Relaxed structures: V5S4

In V5S4, a fraction x of the V atoms was replaced by Fe. Every composition used one cell of 9 atoms with 5 of these sites, and the atoms and the lattice relaxed.

V5S4 (I4/m), relaxed in PBEsol (VASP):
{"group": "I4/m", "cell": {"a": 8.861, "c": 3.117}, "sites": [["S", "8h", 0.0622, 0.2726, 0], ["V", "2a", 0, 0, 0], ["V", "8h", 0.1215, 0.7994, 0.5]]}
